Relaxed structures: Zr3TiN4

One point defect at a time was put into Zr3TiN4: Zr vacancy; Zr-on-Ti antisite. The perfect cell has 32 atoms. Its lattice was held, and the atoms relaxed.

Zr3TiN4 (Pm-3m), relaxed in PBE (VASP):
{"group": "Pm-3m", "cell": {"a": 4.529}, "sites": [["N", "1a", 0, 0, 0], ["N", "3c", 0, 0.5, 0.5], ["Ti", "1b", 0.5, 0.5, 0.5], ["Zr", "3d", 0, 0, 0.5]]}

A neutral Zr vacancy in Zr3TiN4 (Pm-3m), 32-atom cell, relaxed in PBE (VASP):
{"group": "I4/mmm", "cell": {"a": 9.058, "c": 9.058}, "sites": [["N", "4d", 0, 0.5, 0.25], ["N", "4e", 0, 0, 0.2565], ["N", "8f", 0.25, 0.25, 0.25], ["N", "8i", 0, 0.2531, 0], ["N", "8j", 0, 0.2495, 0.5], ["Ti", "8h", 0.2406, 0.2406, 0], ["Zr", "2b", 0, 0, 0.5], ["Zr", "4c", 0, 0.5, 0], ["Zr", "16n", 0, 0.246, 0.2449]]}

A neutral Zr-on-Ti antisite in Zr3TiN4 (Pm-3m), 32-atom cell, relaxed in PBE (VASP):
{"group": "Im-3m", "cell": {"a": 9.058}, "sites": [["N", "8c", 0.25, 0.25, 0.25], ["N", "12d", 0, 0.25, 0.5], ["N", "12e", 0, 0, 0.255], ["Ti", "6b", 0, 0, 0.5], ["Zr", "2a", 0, 0, 0], ["Zr", "24h", 0, 0.2515, 0.2515]]}
